Relaxed structures: Mo2AsP

In Mo2AsP, every P atom was replaced by B, N or Sb. Each began in the structure of Mo2AsP, and the atoms and the lattice relaxed within its symmetry.

Mo2AsP (P-6m2), relaxed in PBEsol+SOC (VASP):
{"group": "P-6m2", "cell": {"a": 3.253, "c": 6.522}, "sites": [["As", "1a", 0, 0, 0], ["Mo", "2i", "2/3", "1/3", 0.2617], ["P", "1b", 0, 0, 0.5]]}

Mo2AsB (P-6m2), relaxed in PBEsol+SOC (VASP):
{"group": "P-6m2", "cell": {"a": 3.082, "c": 6.444}, "sites": [["As", "1a", 0, 0, 0], ["B", "1b", 0, 0, 0.5], ["Mo", "2i", "2/3", "1/3", 0.2805]]}

Mo2AsB (P-6m2), relaxed in r2SCAN (our DFT code):
{"group": "P-6m2", "cell": {"a": 3.114, "c": 6.441}, "sites": [["As", "1a", 0, 0, 0], ["B", "1b", 0, 0, 0.5], ["Mo", "2i", "2/3", "1/3", 0.2801]]}

Mo2AsN (P-6m2), relaxed in PBEsol+SOC (VASP):
{"group": "P-6m2", "cell": {"a": 3.014, "c": 6.414}, "sites": [["As", "1a", 0, 0, 0], ["Mo", "2i", "2/3", "1/3", 0.2939], ["N", "1b", 0, 0, 0.5]]}

Mo2AsN (P-6m2), relaxed in r2SCAN (our DFT code):
{"group": "P-6m2", "cell": {"a": 3.049, "c": 6.396}, "sites": [["As", "1a", 0, 0, 0], ["Mo", "2i", "2/3", "1/3", 0.2928], ["N", "1b", 0, 0, 0.5]]}

Mo2AsSb (P-6m2), relaxed in PBEsol+SOC (VASP):
{"group": "P-6m2", "cell": {"a": 3.393, "c": 6.996}, "sites": [["As", "1a", 0, 0, 0], ["Mo", "2i", "2/3", "1/3", 0.2304], ["Sb", "1b", 0, 0, 0.5]]}

Mo2AsSb (P-6m2), relaxed in r2SCAN (our DFT code):
{"group": "P-6m2", "cell": {"a": 3.434, "c": 6.986}, "sites": [["As", "1a", 0, 0, 0], ["Mo", "2i", "2/3", "1/3", 0.2312], ["Sb", "1b", 0, 0, 0.5]]}

Mo2AsB (P-6m2), held on the lattice of Mo2AsP, relaxed in PBEsol (our DFT code):
{"group": "P-6m2", "cell": {"a": 3.252, "c": 6.52}, "sites": [["As", "1a", 0, 0, 0], ["B", "1b", 0, 0, 0.5], ["Mo", "2i", "2/3", "1/3", 0.2812]]}

Mo2AsB (P-6m2), held on the lattice of Mo2AsP, relaxed in PBEsol+SOC (VASP):
{"group": "P-6m2", "cell": {"a": 3.253, "c": 6.522}, "sites": [["As", "1a", 0, 0, 0], ["B", "1b", 0, 0, 0.5], ["Mo", "2i", "2/3", "1/3", 0.2815]]}

Mo2AsB (P-6m2), held on the lattice of Mo2AsP, relaxed in r2SCAN (our DFT code):
{"group": "P-6m2", "cell": {"a": 3.284, "c": 6.531}, "sites": [["As", "1a", 0, 0, 0], ["B", "1b", 0, 0, 0.5], ["Mo", "2i", "2/3", "1/3", 0.2813]]}
